Relaxed structures: AgCd

In AgCd, every Ag atom was replaced by Ca, Sc or Ba. Each began in the structure of AgCd, and the atoms and the lattice relaxed within its symmetry.

CaCd (Pm-3m), relaxed in AM05 (SIESTA):
{"group": "Pm-3m", "cell": {"a": 3.754}, "sites": [["Ca", "1a", 0, 0, 0], ["Cd", "1b", 0.5, 0.5, 0.5]]}

ScCd (Pm-3m), relaxed in RPBE (VASP):
{"group": "Pm-3m", "cell": {"a": 3.589}, "sites": [["Cd", "1b", 0.5, 0.5, 0.5], ["Sc", "1a", 0, 0, 0]]}

ScCd (Pm-3m), relaxed in AM05 (SIESTA):
{"group": "Pm-3m", "cell": {"a": 3.482}, "sites": [["Cd", "1b", 0.5, 0.5, 0.5], ["Sc", "1a", 0, 0, 0]]}

BaCd (Pm-3m), relaxed in AM05 (SIESTA):
{"group": "Pm-3m", "cell": {"a": 4.133}, "sites": [["Ba", "1a", 0, 0, 0], ["Cd", "1b", 0.5, 0.5, 0.5]]}

ScCd (Pm-3m), held on the lattice of AgCd, relaxed in RPBE (VASP):
{"group": "Pm-3m", "cell": {"a": 3.444}, "sites": [["Cd", "1b", 0.5, 0.5, 0.5], ["Sc", "1a", 0, 0, 0]]}

ScCd (Pm-3m), held on the lattice of AgCd, relaxed in r2SCAN (our DFT code):
{"group": "Pm-3m", "cell": {"a": 3.343}, "sites": [["Cd", "1b", 0.5, 0.5, 0.5], ["Sc", "1a", 0, 0, 0]]}

ScCd (Pm-3m), held on the lattice of AgCd, relaxed in AM05 (SIESTA):
{"group": "Pm-3m", "cell": {"a": 3.309}, "sites": [["Cd", "1b", 0.5, 0.5, 0.5], ["Sc", "1a", 0, 0, 0]]}
